Relaxed structures: NbVCo2Ge2

One point defect at a time was put into NbVCo2Ge2: Nb-on-V antisite (site 2 of 4); V-on-Nb antisite (site 4 of 4). The perfect cell has 48 atoms. Its lattice was held, and the atoms relaxed.

NbVCo2Ge2 (Pm), relaxed in HSE06:
{"group": "Pm", "cell": {"a": 7.841, "b": 3.923, "c": 11.761, "beta": 109.46}, "sites": [["Co", "1a", 0.0697, 0, 0.128], ["Co", "1a", 0.3136, 0, 0.6253], ["Co", "1a", 0.5572, 0, 0.1286], ["Co", "1a", 0.8138, 0, 0.6312], ["Co", "1b", 0.1848, 0.5, 0.8688], ["Co", "1b", 0.432, 0.5, 0.3754], ["Co", "1b", 0.6833, 0.5, 0.87], ["Co", "1b", 0.9465, 0.5, 0.3811], ["Ge", "1a", 0.0077, 0, 0.5064], ["Ge", "1a", 0.2483, 0, 0.9974], ["Ge", "1a", 0.4944, 0, 0.5005], ["Ge", "1a", 0.748, 0, 0.9979], ["Ge", "1b", 0.1306, 0.5, 0.2533], ["Ge", "1b", 0.3724, 0.5, 0.7453], ["Ge", "1b", 0.62, 0.5, 0.253], ["Ge", "1b", 0.8744, 0.5, 0.7511], ["Nb", "1a", 0.8767, 0, 0.2533], ["Nb", "1b", 0.0004, 0.5, 0], ["Nb", "1b", 0.4979, 0.5, 0.9992], ["Nb", "1b", 0.7508, 0.5, 0.5031], ["V", "1a", 0.1239, 0, 0.7498], ["V", "1a", 0.3733, 0, 0.2507], ["V", "1a", 0.6242, 0, 0.7492], ["V", "1b", 0.2499, 0.5, 0.5006]]}

NbVCo2Ge2 (Pm), relaxed in r2SCAN+rVV10:
{"group": "Pm", "cell": {"a": 7.864, "b": 3.933, "c": 11.793, "beta": 109.45}, "sites": [["Co", "1a", 0.1849, 0, 0.869], ["Co", "1a", 0.4325, 0, 0.3757], ["Co", "1a", 0.6833, 0, 0.87], ["Co", "1a", 0.946, 0, 0.3808], ["Co", "1b", 0.0693, 0.5, 0.128], ["Co", "1b", 0.3137, 0.5, 0.6255], ["Co", "1b", 0.5574, 0.5, 0.1285], ["Co", "1b", 0.8137, 0.5, 0.6308], ["Ge", "1a", 0.131, 0, 0.2536], ["Ge", "1a", 0.3725, 0, 0.7454], ["Ge", "1a", 0.6196, 0, 0.2527], ["Ge", "1a", 0.8745, 0, 0.7509], ["Ge", "1b", 0.0078, 0.5, 0.5063], ["Ge", "1b", 0.2483, 0.5, 0.9976], ["Ge", "1b", 0.4944, 0.5, 0.5007], ["Ge", "1b", 0.7478, 0.5, 0.9975], ["Nb", "1a", 0.0001, 0, 0], ["Nb", "1a", 0.498, 0, 0.9991], ["Nb", "1a", 0.7505, 0, 0.5028], ["Nb", "1b", 0.8763, 0.5, 0.2529], ["V", "1a", 0.2504, 0, 0.5011], ["V", "1b", 0.1243, 0.5, 0.7497], ["V", "1b", 0.3738, 0.5, 0.2513], ["V", "1b", 0.6238, 0.5, 0.749]]}

A neutral Nb-on-V antisite (site 2 of 4) in NbVCo2Ge2 (Pm), 48-atom cell, relaxed in HSE06:
48
Lattice="0 7.8466 0 -7.8411 3.9233 0.0004 3.9228 0 11.0885" pbc="T T T"
Ge -1.967 1.962 0.012
Ge -1.967 5.885 0.009
Nb -7.836 7.853 0.006
Nb -7.836 11.764 0.006
Co 0.046 1.962 1.421
Co -3.985 5.885 1.434
Co 0.053 5.885 1.428
Co -3.975 9.808 1.429
Nb -1.96 1.962 2.81
Ge -3.971 3.923 2.805
Ge 0.033 3.923 2.808
V -5.898 5.885 2.773
Nb -1.959 5.885 2.81
Ge -3.971 7.847 2.805
Ge 0.033 7.846 2.808
V -5.894 9.808 2.784
Co -5.925 3.921 4.159
Co -1.913 3.923 4.219
Co -5.925 7.849 4.159
Co -1.913 7.847 4.219
Ge 1.912 1.962 5.515
V -0.008 3.919 5.545
V -0.008 7.851 5.545
Nb -3.923 3.926 5.573
Ge -1.907 5.885 5.6
Ge 1.915 5.885 5.554
Nb -3.923 7.844 5.573
Ge -1.947 9.808 5.599
Co -0.033 1.962 6.901
Co 0.008 5.885 6.93
Co -3.878 5.885 6.971
Co -3.933 9.808 6.995
Nb 1.955 1.962 8.307
Ge -3.908 3.903 8.329
Ge -0.02 3.945 8.264
V -1.968 5.885 8.305
V 1.959 5.885 8.325
Ge -0.02 7.825 8.264
Ge -3.908 7.867 8.329
V -1.961 9.808 8.305
Co -1.954 3.921 9.637
Co -1.954 7.849 9.637
Co 1.95 3.969 9.678
Co 1.95 7.801 9.678
Nb -0.013 3.929 11.086
Ge -1.965 5.885 11.057
Nb -0.013 7.841 11.086
Ge -1.957 9.808 11.061

A neutral Nb-on-V antisite (site 2 of 4) in NbVCo2Ge2 (Pm), 48-atom cell, relaxed in PBEsol:
48
Lattice="0 7.8515 0 -7.8495 3.9257 -0.0009 3.9289 0 11.1005" pbc="T T T"
Ge -1.969 1.963 0.009
Nb 0.003 3.93 0.006
Ge -1.969 5.889 0.002
Nb 0.003 7.847 0.006
Co 0.041 1.963 1.423
Co -3.983 5.889 1.432
Co 0.047 5.889 1.428
Co -3.976 9.814 1.428
Nb -1.965 1.963 2.808
Ge -3.976 3.925 2.805
Ge 0.034 3.926 2.815
V -5.9 5.889 2.785
Nb -1.964 5.889 2.806
Ge -3.976 7.852 2.805
Ge 0.034 7.851 2.815
V -5.897 9.814 2.794
Co -5.926 3.923 4.167
Co -1.92 3.926 4.218
Co -5.926 7.854 4.167
Co -1.92 7.852 4.218
Ge 1.912 1.963 5.522
Nb -3.93 3.927 5.572
V -0.001 3.925 5.558
Ge -1.909 5.889 5.604
Ge 1.918 5.889 5.559
Nb -3.93 7.85 5.572
V -0.001 7.852 5.558
Ge -1.945 9.814 5.604
Co -0.029 1.963 6.915
Co 0.011 5.889 6.939
Co -3.885 5.889 6.973
Co -3.938 9.814 6.992
Nb 1.958 1.963 8.315
Ge -3.909 3.904 8.334
Ge -0.02 3.947 8.274
V -1.962 5.889 8.317
V 1.959 5.889 8.324
Ge -0.02 7.83 8.274
Ge -3.909 7.873 8.334
V -1.959 9.814 8.316
Co -1.955 3.924 9.653
Co 1.954 3.967 9.686
Co 1.954 7.81 9.686
Co -1.955 7.853 9.653
Nb -0.009 3.929 11.097
Ge -1.965 5.889 11.073
Nb -0.009 7.848 11.097
Ge -1.96 9.814 11.076

A neutral Nb-on-V antisite (site 2 of 4) in NbVCo2Ge2 (Pm), 48-atom cell, relaxed in r2SCAN:
48
Lattice="0 7.886 0 -7.8841 3.943 -0.0005 3.9456 0 11.1484" pbc="T T T"
Ge -1.978 1.972 0.01
Ge -1.978 5.915 0.003
Nb -7.88 7.891 0.006
Nb -7.88 11.824 0.006
Co 0.043 1.972 1.429
Co -4.003 5.915 1.439
Co 0.049 5.915 1.435
Co -3.994 9.858 1.435
Nb -1.972 1.972 2.823
Ge -3.995 3.943 2.817
Ge 0.034 3.943 2.826
V -5.929 5.915 2.793
Nb -1.971 5.915 2.821
Ge -3.995 7.887 2.817
Ge 0.034 7.886 2.826
V -5.925 9.858 2.803
Co -5.954 3.941 4.184
Co -1.927 3.943 4.238
Co -5.954 7.888 4.184
Co -1.927 7.886 4.238
Ge 1.92 1.972 5.545
Nb -3.945 3.945 5.599
V -0.004 3.941 5.579
Ge -1.917 5.915 5.629
Ge 1.925 5.915 5.584
Nb -3.945 7.884 5.599
V -0.004 7.888 5.579
Ge -1.953 9.858 5.628
Co -0.03 1.972 6.942
Co -3.9 5.915 7.005
Co 0.01 5.915 6.968
Co -3.954 9.858 7.026
Ge -0.02 3.965 8.31
Ge -0.02 7.864 8.31
Nb 1.967 1.972 8.351
Ge -3.927 3.921 8.371
V -1.974 5.915 8.352
V 1.969 5.915 8.363
Ge -3.927 7.908 8.371
V -1.969 9.858 8.351
Co -1.964 3.942 9.693
Co 1.962 3.986 9.729
Co 1.962 7.843 9.729
Co -1.964 7.888 9.693
Nb -0.01 3.947 11.145
Ge -1.974 5.915 11.12
Nb -0.01 7.882 11.145
Ge -1.968 9.858 11.124

A neutral Nb-on-V antisite (site 2 of 4) in NbVCo2Ge2 (Pm), 48-atom cell, relaxed in r2SCAN+rVV10:
48
Lattice="0 7.8661 0 -7.8642 3.9331 -0.0006 3.9357 0 11.1203" pbc="T T T"
Ge -1.973 1.967 0.01
Ge -1.973 5.9 0.003
Nb -7.861 7.871 0.006
Nb -7.861 11.794 0.006
Co 0.043 1.967 1.426
Co -3.993 5.9 1.436
Co 0.049 5.9 1.432
Co -3.985 9.833 1.431
Nb -1.967 1.967 2.815
Ge -3.985 3.933 2.81
Ge 0.034 3.933 2.819
V -5.913 5.9 2.786
Nb -1.966 5.9 2.814
Ge -3.985 7.867 2.81
Ge 0.034 7.866 2.819
V -5.91 9.833 2.796
Co -5.939 3.931 4.173
Co -1.921 3.933 4.227
Co -5.939 7.869 4.173
Co -1.921 7.866 4.227
Ge 1.915 1.967 5.531
Nb -3.936 3.935 5.584
V -0.004 3.931 5.566
Ge -1.912 5.9 5.615
Ge 1.92 5.9 5.57
Nb -3.936 7.864 5.584
V -0.004 7.868 5.566
Ge -1.948 9.833 5.614
Co -0.03 1.967 6.925
Co -3.89 5.9 6.988
Co 0.01 5.9 6.951
Co -3.945 9.833 7.009
Nb 1.962 1.967 8.33
Ge -3.917 3.911 8.35
Ge -0.02 3.955 8.288
V -1.969 5.9 8.331
V 1.964 5.9 8.342
Ge -0.02 7.844 8.288
Ge -3.917 7.888 8.35
V -1.964 9.833 8.33
Co -1.959 3.932 9.668
Co 1.957 3.976 9.704
Co 1.957 7.823 9.704
Co -1.959 7.868 9.668
Nb -0.01 3.937 11.117
Ge -1.969 5.9 11.092
Nb -0.01 7.862 11.117
Ge -1.963 9.833 11.096

A neutral V-on-Nb antisite (site 4 of 4) in NbVCo2Ge2 (Pm), 48-atom cell, relaxed in HSE06:
48
Lattice="0 7.8466 0 -7.8411 3.9233 0.0004 3.9228 0 11.0885" pbc="T T T"
Nb -0.001 3.923 0.006
Ge -1.968 5.885 0.013
Nb -0.001 7.847 0.006
Co 0.046 1.962 1.423
Co -0.004 5.885 1.449
Co -3.977 9.808 1.431
Co -3.927 5.885 1.453
Nb -1.96 1.962 2.796
Ge -3.947 3.946 2.806
Ge 0.013 3.944 2.808
V -5.898 5.885 2.787
V -1.955 5.885 2.816
Ge -3.947 7.824 2.806
Ge 0.013 7.826 2.808
V -5.892 9.808 2.788
Co -5.926 3.923 4.16
Co -1.918 3.967 4.188
Co -5.926 7.847 4.16
Co -1.918 7.803 4.188
Ge 1.911 1.962 5.549
V -0.003 3.931 5.543
V -0.003 7.839 5.543
Ge -1.923 1.962 5.587
Nb -3.925 3.928 5.572
Ge -1.925 5.885 5.588
Ge 1.92 5.885 5.552
Nb -3.925 7.842 5.572
Co 0 1.962 6.925
Co 0.006 5.885 6.927
Co -3.933 5.885 6.996
Co -3.925 9.808 6.992
V 1.957 1.962 8.304
Ge -3.926 3.923 8.328
Ge -0.001 3.924 8.263
V -1.966 5.885 8.314
V 1.962 5.885 8.314
Ge -3.926 7.847 8.328
Ge -0.001 7.846 8.263
V -1.967 9.808 8.313
Co -1.955 3.923 9.642
Co 1.949 3.925 9.649
Co -1.955 7.847 9.642
Co 1.949 7.845 9.649
Ge 1.955 1.962 11.061
Nb -0.007 3.922 11.086
Ge -1.947 5.885 11.078
Nb -0.007 7.848 11.086
Ge -1.975 9.808 11.079

A neutral V-on-Nb antisite (site 4 of 4) in NbVCo2Ge2 (Pm), 48-atom cell, relaxed in PBEsol:
48
Lattice="0 7.8515 0 -7.8495 3.9257 -0.0009 3.9289 0 11.1005" pbc="T T T"
Nb -0.003 3.926 0.006
Ge -1.969 5.889 0.009
Nb -0.003 7.851 0.006
Co 0.043 1.963 1.426
Co -3.929 5.889 1.448
Co -0.006 5.889 1.447
Co -3.978 9.814 1.43
Nb -1.964 1.963 2.798
Ge -3.952 3.949 2.806
Ge 0.015 3.948 2.816
V -5.899 5.889 2.795
V -1.961 5.889 2.81
Ge -3.952 7.828 2.806
Ge 0.015 7.829 2.816
V -5.896 9.814 2.795
Co -5.927 3.926 4.167
Co -1.925 3.965 4.19
Co -1.925 7.813 4.19
Co -5.927 7.851 4.167
Ge -1.923 1.963 5.594
Ge 1.915 1.963 5.557
Nb -3.929 3.929 5.571
V 0 3.931 5.557
Ge -1.924 5.889 5.589
Ge 1.919 5.889 5.559
Nb -3.929 7.849 5.571
V 0 7.847 5.557
Co 0.002 1.963 6.937
Co 0.006 5.889 6.939
Co -3.935 5.889 6.995
Co -3.929 9.814 6.992
V 1.957 1.963 8.313
Ge -3.928 3.925 8.334
Ge 0 3.926 8.274
V -1.961 5.889 8.32
V 1.96 5.889 8.321
Ge -3.928 7.852 8.334
Ge 0 7.851 8.274
V -1.963 9.814 8.321
Co -1.956 3.925 9.655
Co 1.953 3.928 9.66
Co 1.953 7.849 9.66
Co -1.956 7.852 9.655
Ge 1.96 1.963 11.072
Nb -0.004 3.926 11.097
Ge -1.95 5.889 11.091
Nb -0.004 7.851 11.097
Ge -1.975 9.814 11.091

A neutral V-on-Nb antisite (site 4 of 4) in NbVCo2Ge2 (Pm), 48-atom cell, relaxed in r2SCAN:
48
Lattice="0 7.886 0 -7.8841 3.943 -0.0005 3.9456 0 11.1484" pbc="T T T"
Nb -0.002 3.943 0.006
Ge -1.978 5.915 0.011
Nb -0.002 7.886 0.006
Co 0.044 1.972 1.431
Co -3.996 9.858 1.437
Co -3.947 5.915 1.457
Co -0.005 5.915 1.454
Nb -1.972 1.972 2.811
Ge -3.97 3.966 2.818
Ge 0.015 3.965 2.827
V -5.927 5.915 2.805
V -1.968 5.915 2.826
Ge -3.97 7.863 2.818
Ge 0.015 7.864 2.827
V -5.923 9.858 2.806
Co -5.955 3.943 4.184
Co -1.932 3.984 4.209
Co -1.932 7.846 4.209
Co -5.955 7.886 4.184
Ge -1.931 1.972 5.618
Ge 1.922 1.972 5.581
Nb -3.946 3.947 5.598
V -0.001 3.949 5.578
Ge -1.933 5.915 5.614
Ge 1.928 5.915 5.583
Nb -3.946 7.882 5.598
V -0.001 7.88 5.578
Co 0.001 1.972 6.965
Co -3.953 5.915 7.028
Co 0.006 5.915 6.966
Co -3.946 9.858 7.024
V 1.967 1.972 8.348
Ge 0 3.943 8.31
Ge 0 7.886 8.31
Ge -3.946 3.942 8.371
V -1.972 5.915 8.356
V 1.97 5.915 8.357
Ge -3.946 7.887 8.371
V -1.974 9.858 8.357
Co -1.965 3.943 9.696
Co 1.961 3.945 9.702
Co -1.965 7.886 9.696
Co 1.961 7.884 9.702
Ge 1.968 1.972 11.119
Nb -0.005 3.943 11.145
Ge -1.959 5.915 11.139
Nb -0.005 7.886 11.145
Ge -1.983 9.858 11.14

A neutral V-on-Nb antisite (site 4 of 4) in NbVCo2Ge2 (Pm), 48-atom cell, relaxed in r2SCAN+rVV10:
48
Lattice="0 7.8661 0 -7.8642 3.9331 -0.0006 3.9357 0 11.1203" pbc="T T T"
Nb -0.002 3.933 0.007
Ge -1.973 5.9 0.01
Nb -0.002 7.866 0.007
Co 0.044 1.967 1.428
Co -3.987 9.833 1.434
Co -3.937 5.9 1.453
Co -0.005 5.9 1.451
Nb -1.967 1.967 2.804
Ge -3.96 3.956 2.811
Ge 0.015 3.955 2.82
V -5.912 5.9 2.798
V -1.963 5.9 2.819
Ge -3.96 7.843 2.811
Ge 0.015 7.844 2.82
V -5.908 9.833 2.799
Co -5.94 3.933 4.173
Co -1.927 3.974 4.199
Co -1.927 7.825 4.199
Co -5.94 7.866 4.173
Ge -1.926 1.967 5.604
Ge 1.917 1.967 5.567
Nb -3.936 3.937 5.583
V -0.001 3.939 5.564
Ge -1.928 5.9 5.6
Ge 1.923 5.9 5.569
Nb -3.936 7.862 5.583
V -0.001 7.86 5.564
Co 0.001 1.967 6.947
Co 0.006 5.9 6.949
Co -3.943 5.9 7.011
Co -3.936 9.833 7.007
V 1.962 1.967 8.327
Ge -3.936 3.932 8.35
Ge 0 3.933 8.288
V -1.967 5.9 8.335
V 1.965 5.9 8.336
Ge -3.936 7.867 8.35
Ge 0 7.866 8.288
V -1.969 9.833 8.336
Co -1.96 3.933 9.671
Co 1.956 3.935 9.677
Co -1.96 7.866 9.671
Co 1.956 7.864 9.677
Ge 1.963 1.967 11.091
Nb -0.005 3.933 11.117
Ge -1.953 5.9 11.11
Nb -0.005 7.866 11.117
Ge -1.978 9.833 11.111
